Relaxed structures: FePd2O6

In a sheet of FePd2O6, one Pd atom in 8 was replaced by Co, Ni or Pt. All runs used one cell of 36 atoms, in which the atoms and the in-plane lattice relaxed.

A sheet of FePd2O6, spin-polarized, relaxed in LDA (SIESTA) (doubtful):
36
Lattice="-10.2191 0 0 5.1095 -8.85 0 0 0 14.9287" pbc="T T F"
O -0.809 -7.449 6.519
O 4.301 -7.449 6.519
O -3.364 -5.826 6.519
O 1.746 -5.826 6.519
O -6.046 -4.425 6.519
O -0.937 -4.425 6.519
O -3.364 -3.024 6.519
O 1.746 -3.024 6.519
O -5.919 -1.401 6.519
O -0.809 -1.401 6.519
O -8.601 0 6.519
O -3.492 0 6.519
Pd -2.555 -7.375 7.464
Pd 2.555 -7.375 7.464
Pd -5.11 -5.9 7.464
Pd 0 -5.9 7.464
Fe -2.555 -4.425 7.464
Fe 2.555 -4.425 7.464
Pd -5.11 -2.95 7.464
Pd 0 -2.95 7.464
Pd -7.664 -1.475 7.464
Pd -2.555 -1.475 7.464
Fe -5.11 0 7.464
Fe 0 0 7.464
O -4.301 -7.449 8.41
O 0.809 -7.449 8.41
O -1.746 -5.826 8.41
O 3.364 -5.826 8.41
O -4.173 -4.425 8.41
O 0.937 -4.425 8.41
O -6.855 -3.024 8.41
O -1.746 -3.024 8.41
O -4.301 -1.401 8.41
O 0.809 -1.401 8.41
O -6.727 0 8.41
O -1.618 0 8.41

Co substituting for Pd in a sheet of FePd2O6, 1 in 8, spin-polarized, relaxed in r2SCAN (our DFT code) (doubtful: the cells may be in different spin or electronic states, so their differences needn't come from the stated change):
36
Lattice="-10.2104 0 0 5.1052 -8.8424 0 0 0 14.9287" pbc="T T F"
O -0.797 -7.451 6.499
O 4.289 -7.45 6.497
O -3.35 -5.824 6.497
O 1.731 -5.823 6.5
O -6.044 -4.411 6.497
O -0.891 -4.355 6.525
O -3.356 -3.009 6.5
O 1.665 -3.016 6.525
O -0.773 -1.472 6.525
O -5.912 -1.386 6.499
O -8.585 -0.01 6.5
O -3.501 -0.006 6.499
Pd -2.555 -7.367 7.464
Pd 2.555 -7.367 7.464
Pd -5.105 -5.895 7.464
Pd 0 -5.855 7.464
Fe -2.513 -4.398 7.464
Fe 2.513 -4.398 7.464
Pd -5.105 -2.95 7.464
Co 0 -2.947 7.464
Pd -7.692 -1.494 7.464
Pd -2.518 -1.494 7.464
Fe -5.105 0 7.464
Fe 0 -0.046 7.464
O -4.289 -7.45 8.432
O 0.797 -7.451 8.43
O -1.731 -5.823 8.429
O 3.35 -5.824 8.432
O -4.166 -4.411 8.432
O 0.891 -4.355 8.404
O -6.854 -3.009 8.429
O -1.665 -3.016 8.404
O 0.773 -1.472 8.404
O -4.298 -1.386 8.43
O -6.709 -0.006 8.43
O -1.625 -0.01 8.429

Co substituting for Pd in a sheet of FePd2O6, 1 in 8, spin-polarized, relaxed in PBEsol (our DFT code):
36
Lattice="-10.2115 0 0 5.1057 -8.8434 0 0 0 14.9287" pbc="T T F"
O 4.297 -7.451 6.511
O -0.805 -7.428 6.515
O -3.354 -5.818 6.511
O 1.743 -5.812 6.506
O -6.049 -4.418 6.511
O -0.887 -4.329 6.544
O -3.352 -3.025 6.506
O 1.64 -3.025 6.544
O -0.753 -1.489 6.544
O -5.929 -1.405 6.515
O -8.603 -0.006 6.506
O -3.477 -0.011 6.515
Pd -2.552 -7.37 7.464
Pd 2.552 -7.37 7.464
Pd -5.106 -5.896 7.464
Pd 0 -5.858 7.464
Fe -2.515 -4.4 7.464
Fe 2.515 -4.4 7.464
Pd -5.106 -2.947 7.464
Co 0 -2.948 7.464
Pd -7.691 -1.493 7.464
Pd -2.52 -1.493 7.464
Fe -5.106 0 7.464
Fe 0 -0.044 7.464
O -4.297 -7.451 8.418
O 0.805 -7.428 8.414
O -1.743 -5.812 8.423
O 3.354 -5.818 8.418
O -4.163 -4.418 8.418
O 0.887 -4.329 8.384
O -6.86 -3.025 8.423
O -1.64 -3.025 8.384
O 0.753 -1.489 8.384
O -4.282 -1.405 8.414
O -6.734 -0.011 8.414
O -1.609 -0.006 8.423

Co substituting for Pd in a sheet of FePd2O6, 1 in 8, spin-polarized, relaxed in r2SCAN+rVV10 (our DFT code) (doubtful: the cells may be in different spin or electronic states, so their differences needn't come from the stated change):
36
Lattice="-10.1792 0 0 5.0896 -8.8155 0 0 0 14.9287" pbc="T T F"
O -0.796 -7.426 6.495
O 4.278 -7.429 6.493
O -3.34 -5.804 6.493
O 1.727 -5.804 6.495
O -6.027 -4.398 6.493
O -0.889 -4.34 6.521
O -3.345 -3.001 6.495
O 1.659 -3.008 6.521
O -0.769 -1.467 6.521
O -5.895 -1.384 6.495
O -8.561 -0.01 6.495
O -3.488 -0.006 6.495
Pd -2.546 -7.345 7.464
Pd 2.546 -7.345 7.464
Pd -5.09 -5.877 7.464
Pd 0 -5.838 7.464
Fe -2.505 -4.385 7.464
Fe 2.505 -4.385 7.464
Pd -5.09 -2.94 7.464
Co 0 -2.938 7.464
Pd -7.668 -1.489 7.464
Pd -2.511 -1.489 7.464
Fe -5.09 0 7.464
Fe 0 -0.046 7.464
O -4.278 -7.429 8.435
O 0.796 -7.426 8.434
O -1.727 -5.804 8.433
O 3.34 -5.804 8.435
O -4.152 -4.398 8.435
O 0.889 -4.34 8.407
O -6.834 -3.001 8.433
O -1.659 -3.008 8.407
O 0.769 -1.467 8.407
O -4.284 -1.384 8.434
O -6.691 -0.006 8.434
O -1.618 -0.01 8.433

Co substituting for Pd in a sheet of FePd2O6, 1 in 8, spin-polarized, relaxed in LDA (SIESTA):
36
Lattice="-10.1382 0 0 5.0691 -8.7799 0 0 0 14.9287" pbc="T T F"
O -0.796 -7.378 6.516
O 4.268 -7.402 6.512
O -3.328 -5.772 6.512
O 1.733 -5.767 6.508
O -6.01 -4.386 6.512
O -0.881 -4.294 6.546
O -3.326 -3.007 6.508
O 1.624 -3.006 6.546
O -0.744 -1.481 6.546
O -5.885 -1.391 6.516
O -8.545 -0.006 6.508
O -3.457 -0.012 6.516
Pd -2.534 -7.317 7.464
Pd 2.534 -7.317 7.464
Pd -5.069 -5.853 7.464
Pd 0 -5.815 7.464
Fe -2.497 -4.369 7.464
Fe 2.497 -4.369 7.464
Pd -5.069 -2.926 7.464
Co 0 -2.927 7.464
Pd -7.636 -1.482 7.464
Pd -2.502 -1.482 7.464
Fe -5.069 0 7.464
Fe 0 -0.043 7.464
O -4.268 -7.402 8.417
O 0.796 -7.378 8.412
O -1.733 -5.767 8.421
O 3.328 -5.772 8.417
O -4.128 -4.386 8.417
O 0.881 -4.294 8.383
O -6.812 -3.007 8.421
O -1.624 -3.006 8.383
O 0.744 -1.481 8.383
O -4.253 -1.391 8.412
O -6.681 -0.012 8.412
O -1.593 -0.006 8.421

Ni substituting for Pd in a sheet of FePd2O6, 1 in 8, spin-polarized, relaxed in r2SCAN (our DFT code) (doubtful: the cells may be in different spin or electronic states, so their differences needn't come from the stated change):
36
Lattice="-10.2039 0 0 5.102 -8.8369 0 0 0 14.9287" pbc="T T F"
O -0.802 -7.418 6.504
O 4.297 -7.441 6.5
O -3.357 -5.814 6.5
O 1.743 -5.801 6.492
O -6.041 -4.419 6.5
O -0.871 -4.325 6.522
O -3.344 -3.027 6.492
O 1.63 -3.01 6.522
O -0.759 -1.502 6.522
O -5.93 -1.404 6.504
O -8.602 -0.009 6.492
O -3.472 -0.015 6.504
Pd -2.551 -7.364 7.464
Pd 2.551 -7.364 7.464
Pd -5.102 -5.891 7.464
Pd 0 -5.852 7.464
Fe -2.511 -4.395 7.464
Fe 2.511 -4.395 7.464
Pd -5.102 -2.946 7.464
Ni 0 -2.946 7.464
Pd -7.687 -1.493 7.464
Pd -2.517 -1.493 7.464
Fe -5.102 0 7.464
Fe 0 -0.046 7.464
O -4.297 -7.441 8.429
O 0.802 -7.418 8.425
O -1.743 -5.801 8.437
O 3.357 -5.814 8.429
O -4.163 -4.419 8.429
O 0.871 -4.325 8.407
O -6.86 -3.027 8.437
O -1.63 -3.01 8.407
O 0.759 -1.502 8.407
O -4.274 -1.404 8.425
O -6.732 -0.015 8.425
O -1.602 -0.009 8.437

Ni substituting for Pd in a sheet of FePd2O6, 1 in 8, spin-polarized, relaxed in PBEsol (our DFT code):
36
Lattice="-10.2169 0 0 5.1085 -8.8481 0 0 0 14.9287" pbc="T T F"
O 4.301 -7.455 6.514
O -0.803 -7.431 6.515
O -3.357 -5.82 6.514
O 1.741 -5.816 6.509
O -6.052 -4.421 6.514
O -0.885 -4.344 6.536
O -3.353 -3.024 6.509
O 1.65 -3.019 6.536
O -0.765 -1.486 6.536
O -5.934 -1.404 6.515
O -8.605 -0.009 6.509
O -3.48 -0.013 6.515
Pd -2.553 -7.374 7.464
Pd 2.553 -7.374 7.464
Pd -5.108 -5.899 7.464
Pd 0 -5.862 7.464
Fe -2.518 -4.403 7.464
Fe 2.518 -4.403 7.464
Pd -5.108 -2.948 7.464
Ni 0 -2.949 7.464
Pd -7.694 -1.493 7.464
Pd -2.523 -1.493 7.464
Fe -5.108 0 7.464
Fe 0 -0.042 7.464
O -4.301 -7.455 8.415
O 0.803 -7.431 8.413
O -1.741 -5.816 8.42
O 3.357 -5.82 8.415
O -4.165 -4.421 8.415
O 0.885 -4.344 8.393
O -6.864 -3.024 8.42
O -1.65 -3.019 8.393
O 0.765 -1.486 8.393
O -4.283 -1.404 8.413
O -6.737 -0.013 8.413
O -1.612 -0.009 8.42

Ni substituting for Pd in a sheet of FePd2O6, 1 in 8, spin-polarized, relaxed in r2SCAN+rVV10 (our DFT code) (doubtful: the cells may be in different spin or electronic states, so their differences needn't come from the stated change):
36
Lattice="-10.174 0 0 5.087 -8.8109 0 0 0 14.9287" pbc="T T F"
O -0.799 -7.396 6.5
O 4.284 -7.419 6.496
O -3.347 -5.796 6.496
O 1.738 -5.784 6.488
O -6.024 -4.406 6.496
O -0.868 -4.311 6.518
O -3.335 -3.019 6.488
O 1.624 -3.002 6.518
O -0.756 -1.498 6.518
O -5.913 -1.399 6.5
O -8.577 -0.008 6.488
O -3.463 -0.015 6.5
Pd -2.543 -7.342 7.464
Pd 2.543 -7.342 7.464
Pd -5.087 -5.874 7.464
Pd 0 -5.834 7.464
Fe -2.504 -4.382 7.464
Fe 2.504 -4.382 7.464
Pd -5.087 -2.937 7.464
Ni 0 -2.937 7.464
Pd -7.665 -1.488 7.464
Pd -2.509 -1.488 7.464
Fe -5.087 0 7.464
Fe 0 -0.046 7.464
O -4.284 -7.419 8.433
O 0.799 -7.396 8.428
O -1.738 -5.784 8.441
O 3.347 -5.796 8.433
O -4.15 -4.406 8.433
O 0.868 -4.311 8.41
O -6.839 -3.019 8.441
O -1.624 -3.002 8.41
O 0.756 -1.498 8.41
O -4.261 -1.399 8.428
O -6.711 -0.015 8.428
O -1.597 -0.008 8.441

Ni substituting for Pd in a sheet of FePd2O6, 1 in 8, spin-polarized, relaxed in LDA (SIESTA):
36
Lattice="-10.145 0 0 5.0725 -8.7858 0 0 0 14.9287" pbc="T T F"
O -0.794 -7.383 6.517
O 4.272 -7.408 6.515
O -3.33 -5.775 6.515
O 1.73 -5.772 6.511
O -6.015 -4.389 6.515
O -0.88 -4.31 6.538
O -3.327 -3.005 6.511
O 1.637 -3 6.538
O -0.756 -1.475 6.538
O -5.89 -1.389 6.517
O -8.547 -0.009 6.511
O -3.46 -0.014 6.517
Pd -2.535 -7.322 7.464
Pd 2.535 -7.322 7.464
Pd -5.072 -5.857 7.464
Pd 0 -5.821 7.464
Fe -2.501 -4.372 7.464
Fe 2.501 -4.372 7.464
Pd -5.072 -2.927 7.464
Ni 0 -2.929 7.464
Pd -7.64 -1.483 7.464
Pd -2.504 -1.483 7.464
Fe -5.072 0 7.464
Fe 0 -0.041 7.464
O -4.272 -7.408 8.414
O 0.794 -7.383 8.412
O -1.73 -5.772 8.418
O 3.33 -5.775 8.414
O -4.13 -4.389 8.414
O 0.88 -4.31 8.391
O -6.818 -3.005 8.418
O -1.637 -3 8.391
O 0.756 -1.475 8.391
O -4.255 -1.389 8.412
O -6.685 -0.014 8.412
O -1.597 -0.009 8.418

Pt substituting for Pd in a sheet of FePd2O6, 1 in 8, spin-polarized, relaxed in r2SCAN (our DFT code) (doubtful: the cells may be in different spin or electronic states, so their differences needn't come from the stated change):
36
Lattice="-10.4152 0 0 5.2076 -9.0198 0 0 0 14.9287" pbc="T T F"
O -3.554 -9.016 6.537
O 1.63 -9.016 6.511
O -0.818 -7.61 6.511
O -6.077 -7.507 6.479
O -3.48 -6.019 6.479
O 1.78 -5.944 6.537
O -6.066 -4.514 6.479
O -0.863 -4.509 6.489
O -3.433 -3.08 6.537
O 1.733 -3.002 6.489
O -0.87 -1.508 6.489
O -6.019 -1.413 6.511
Fe -5.208 -9 7.464
Pd -2.604 -7.516 7.464
Pd 2.604 -7.516 7.464
Pd -5.208 -6.013 7.464
Pd 0 -6.026 7.464
Fe -7.794 -4.52 7.464
Fe -2.621 -4.52 7.464
Pd -5.208 -3.007 7.464
Pt 0 -3.007 7.464
Pd -7.8 -1.497 7.464
Pd -2.615 -1.497 7.464
Fe -5.208 0 7.464
O -1.63 -9.016 8.418
O 3.554 -9.016 8.392
O 0.818 -7.61 8.418
O -4.338 -7.507 8.449
O -6.936 -6.019 8.449
O -1.78 -5.944 8.392
O -4.349 -4.514 8.449
O 0.863 -4.509 8.44
O -6.982 -3.08 8.392
O -1.733 -3.002 8.44
O 0.87 -1.508 8.44
O -4.396 -1.413 8.418

Pt substituting for Pd in a sheet of FePd2O6, 1 in 8, spin-polarized, relaxed in PBEsol (our DFT code) (doubtful):
36
Lattice="-10.3162 0 0 5.1581 -8.9341 0 0 0 14.9287" pbc="T T F"
O -3.52 -8.931 6.52
O 1.636 -8.93 6.519
O -5.977 -7.513 6.519
O -0.822 -7.52 6.519
O -3.4 -5.887 6.519
O 1.763 -5.887 6.52
O -6.097 -4.469 6.519
O -0.938 -4.473 6.526
O -3.401 -3.05 6.52
O -8.553 -3.043 6.526
O -5.972 -1.419 6.519
O -0.826 -1.419 6.526
Fe -5.158 -8.922 7.464
Pd -2.58 -7.445 7.464
Pd 2.58 -7.445 7.464
Pd -5.158 -5.956 7.464
Pd 0 -5.97 7.464
Fe -7.727 -4.473 7.464
Fe -2.589 -4.473 7.464
Pd -5.158 -2.979 7.464
Pt 0 -2.978 7.464
Pd -7.726 -1.482 7.464
Pd -2.591 -1.482 7.464
Fe -5.158 0 7.464
O -1.636 -8.93 8.41
O 3.52 -8.931 8.409
O -4.339 -7.513 8.41
O 0.822 -7.52 8.41
O -6.916 -5.887 8.41
O -1.763 -5.887 8.409
O -4.219 -4.469 8.41
O 0.938 -4.473 8.403
O -6.915 -3.05 8.409
O -1.763 -3.043 8.403
O -9.491 -1.419 8.403
O -4.344 -1.419 8.41

Pt substituting for Pd in a sheet of FePd2O6, 1 in 8, spin-polarized, relaxed in r2SCAN+rVV10 (our DFT code) (doubtful: the cells may be in different spin or electronic states, so their differences needn't come from the stated change):
36
Lattice="-10.381 0 0 5.1905 -8.9902 0 0 0 14.9287" pbc="T T F"
O -3.546 -8.987 6.534
O 1.626 -8.987 6.507
O -0.816 -7.584 6.507
O -6.055 -7.483 6.475
O -3.468 -5.997 6.475
O 1.776 -5.921 6.534
O -6.048 -4.5 6.475
O -0.862 -4.494 6.485
O -3.421 -3.072 6.534
O 1.728 -2.995 6.485
O -0.866 -1.501 6.485
O -6 -1.41 6.507
Fe -5.19 -8.97 7.464
Pd -2.595 -7.492 7.464
Pd 2.595 -7.492 7.464
Pd -5.19 -5.993 7.464
Pd 0 -6.007 7.464
Fe -7.769 -4.505 7.464
Fe -2.612 -4.505 7.464
Pd -5.19 -2.997 7.464
Pt 0 -2.997 7.464
Pd -7.774 -1.492 7.464
Pd -2.607 -1.492 7.464
Fe -5.19 0 7.464
O -1.626 -8.987 8.422
O 3.546 -8.987 8.395
O 0.816 -7.584 8.422
O -1.776 -5.921 8.395
O 0.862 -4.494 8.444
O -6.96 -3.072 8.395
O -1.728 -2.995 8.444
O 0.866 -1.501 8.444
O -4.381 -1.41 8.422
O -4.326 -7.483 8.454
O -6.913 -5.997 8.454
O -4.333 -4.5 8.454

Pt substituting for Pd in a sheet of FePd2O6, 1 in 8, spin-polarized, relaxed in LDA (SIESTA) (doubtful):
36
Lattice="-10.2422 0 0 5.1211 -8.87 0 0 0 14.9287" pbc="T T F"
O -3.499 -8.867 6.522
O 1.619 -8.865 6.52
O -5.932 -7.463 6.52
O -0.814 -7.47 6.52
O -3.374 -5.841 6.52
O 1.752 -5.841 6.522
O -6.058 -4.436 6.52
O -0.934 -4.44 6.527
O -8.491 -3.023 6.527
O -3.374 -3.032 6.522
O -5.926 -1.405 6.52
O -0.818 -1.406 6.527
Fe -5.121 -8.858 7.464
Pd -2.562 -7.391 7.464
Pd 2.562 -7.391 7.464
Pd -5.121 -5.913 7.464
Pd 0 -5.928 7.464
Fe -7.671 -4.441 7.464
Fe -2.571 -4.441 7.464
Pd -5.121 -2.958 7.464
Pt 0 -2.957 7.464
Pd -7.669 -1.471 7.464
Pd -2.573 -1.471 7.464
Fe -5.121 0 7.464
O -1.619 -8.865 8.409
O 3.499 -8.867 8.407
O -4.31 -7.463 8.409
O 0.814 -7.47 8.409
O -6.869 -5.841 8.409
O -1.753 -5.841 8.407
O -4.184 -4.436 8.409
O 0.934 -4.44 8.402
O -6.868 -3.032 8.407
O -1.752 -3.023 8.402
O -9.424 -1.406 8.402
O -4.316 -1.405 8.409
